Crystal record: Li2B2SeS3 (C2)

This crystal was built from CuBSe2 (I-42d) by replacing Cu by Li, then replacing 75% of the Se by S in an ordered pattern.

HSE06: hybrid DFT (our DFT code), gave the structure
r2SCAN: meta-GGA DFT (our DFT code), relaxed for itself
MACE-MPA-0: machine-learned potential, relaxed for itself

Computing times, on virtual CPUs of a shared AMD EPYC server
Method | k-points | One run
HSE06 (our DFT code) | 6×6×6 | 2.3 min on 2 CPUs
HSE06 (VASP) | 3×3×3 | not given
r2SCAN (our DFT code) | 6×6×6 | 74 s on 1 CPU
r2SCAN+D3(BJ) (GPAW) | 6×6×6 | not given
RS-DDH (our DFT code) | 4×4×4 | 76 s on 1 CPU
RPA@r2SCAN (VASP) | n/a | not given
MACE-MPA-0 | n/a | under 1 s on 1 CPU
One run is the wall time to compute the 8-atom cell from scratch, at fixed geometry with those k-points, plus any analysis of its bands, orbitals and charges, which differs between methods. One run of RS-DDH (our DFT code) leaves out the run for its permittivity. Semilocal runs correct the energies, forces and stresses of HSE06 (VASP) for a coarse k-mesh, and a single run's time leaves them out. The RPA's time for a cell covers about twenty starts of its program, on the primitive cell and several k-meshes, which count as one run.

The crystal is monoclinic (C2). Its primitive cell in extended XYZ format, in Å:
8
Lattice="4.2169 0.0858 3.8773 4.1315 0.0045 -3.7869 -4.1315 3.7869 -0.0045" pbc="T T T"
B 2.118 1.983 -1.87
B 0.012 3.829 -0.024
Li 2.231 1.872 1.975
Li 4.116 3.861 0.172
S 3.142 1.674 -0.261
S 1.065 3.574 -1.615
S -1.013 2.22 0.285
Se 5.239 0.327 1.723

At 0 K, PBEsol in our DFT code finds no imaginary vibration at the zone centre. Its HSE06 energy of mixing from LiBSe2 and LiBS2 in the I-42d structure is +3 meV/atom. The RPA's numerical error is about 5 meV per atom in a crystal with a clear gap and 15 in one without, or at times three times that, so it doesn't resolve smaller differences. In RPA@r2SCAN (VASP), at the HSE06 geometry, this crystal's energy of mixing from LiBSe2 and LiBS2 in the I-42d structure is 5.4 meV/atom.

Band gap (eV): HSE06 gives 3.17, r2SCAN gives 2.68
Volume per atom (Å³): HSE06 gives 15.32, r2SCAN gives 15.47, MACE-MPA-0 gives 15.56
Bulk modulus (GPa): MACE-MPA-0 gives 70
Harmonic-mean electron mass (m_e): r2SCAN gives 0.417
Harmonic-mean hole mass (m_e): r2SCAN gives 0.47
Shear modulus (GPa): MACE-MPA-0 gives 34

In HSE06 the gap is direct; the valence edge is mainly S p and Se p. rMS-RPBEl in the program VASP has no result, as its relaxation didn't settle in 14 steps.